YScTe3 (P21/m)

The starting structure is a calculated one from the Alexandria database (agm005819495).

Our DFT code relaxed the cell in HSE06, with our DFT code's soft PAW datasets, plane waves to 420 eV, Gaussian smearing of 0.02 eV. That geometry also served for r2SCAN+rVV10+SOC (our DFT code) and the hybrid HISS+SOC (our DFT code). A copy was also relaxed with r2SCAN (our DFT code).

Computing times, on virtual CPUs of a shared Intel Xeon server
Method | k-points | One run
HSE06 (our DFT code) | 4×7×3 | 2.6 min on 6 CPUs
HSE06 (VASP) | 2×4×2 | not given
r2SCAN (our DFT code) | 4×7×3 | 87 s on 6 CPUs
r2SCAN+rVV10+SOC (our DFT code) | 4×7×3 | 3 min on 4 CPUs
HISS+SOC (our DFT code) | 2×4×2 | 13 min on 6 CPUs
One run is the wall time to compute the 10-atom cell from scratch, at fixed geometry with those k-points, plus any analysis of its bands, orbitals and charges, which differs between methods. Semilocal runs correct the energies, forces and stresses of HSE06 (VASP) and HISS+SOC (our DFT code) for a coarse k-mesh, and a single run's time leaves them out.

HISS is a doubly range-separated hybrid on PBE, with exact exchange only at middle range.

data_YScTe3
_symmetry_space_group_name_H-M 'P21/m'
_symmetry_Int_Tables_number 11
_cell_length_a 7.297
_cell_length_b 4.248
_cell_length_c 10.916
_cell_angle_alpha 90
_cell_angle_beta 101.8
_cell_angle_gamma 90
loop_
_atom_site_label
_atom_site_fract_x
_atom_site_fract_y
_atom_site_fract_z
Sc1 0.7282 0.25 0.4883
Y1 0.1328 0.75 0.1501
Te1 0.4723 0.25 0.6615
Te2 0.7409 0.75 0.0025
Te3 0.0425 0.25 0.3526

Y has 6 Te at 2.96 to 3.23 Å; Sc has 6 Te at 2.89 to 3.02 Å.

Property | Method and value
Band gap (eV) | HSE06 gives 1.16, r2SCAN gives 0.76, r2SCAN+rVV10+SOC gives 0.51, HISS+SOC gives 1.16
Formation energy (eV/atom) | HSE06 gives −1.550, r2SCAN gives −1.546
Volume per atom (Å³) | HSE06 gives 33.12, r2SCAN gives 33.32
Harmonic-mean hole mass (m_e) | r2SCAN gives 0.39, HISS+SOC gives 0.29

In HSE06 the gap is nearly direct; the valence edge is mainly Te p.

At 0 K, PBEsol in our DFT code finds no imaginary vibration at the zone centre.